Relaxed structures: Ga4TeSe3

The Se and Te atoms of Ga4TeSe3 were arranged in different patterns on the sites that they share. All patterns used one cell of 16 atoms with 8 of these sites, and the atoms and the lattice relaxed.

Ga4TeSe3 (P-3m1), P-3m1 order with 0% unlike pairs, relaxed in PBE+D3(BJ) (GPAW):
{"group": "P-3m1", "cell": {"a": 3.856, "c": 32.218}, "sites": [["Ga", "2d", "1/3", "2/3", 0.0844], ["Ga", "2d", "1/3", "2/3", 0.1606], ["Ga", "2d", "1/3", "2/3", 0.5948], ["Ga", "2d", "1/3", "2/3", 0.6706], ["Se", "2d", "1/3", "2/3", 0.2937], ["Se", "2d", "1/3", "2/3", 0.8037], ["Se", "2d", "1/3", "2/3", 0.9512], ["Te", "2d", "1/3", "2/3", 0.4483]]}
